Relaxed structures: Fe2C

In Fe2C, every Fe atom was replaced by Mn or Ni. Each began in the structure of Fe2C, and the atoms and the lattice relaxed within its symmetry.

Mn2C (I4/mcm), spin-polarized, relaxed in HSE06 (doubtful):
{"group": "I4/mcm", "cell": {"a": 5.07, "c": 5.17}, "sites": [["C", "4a", 0, 0, 0.25], ["Mn", "8h", 0.1894, 0.3106, 0.5]]}
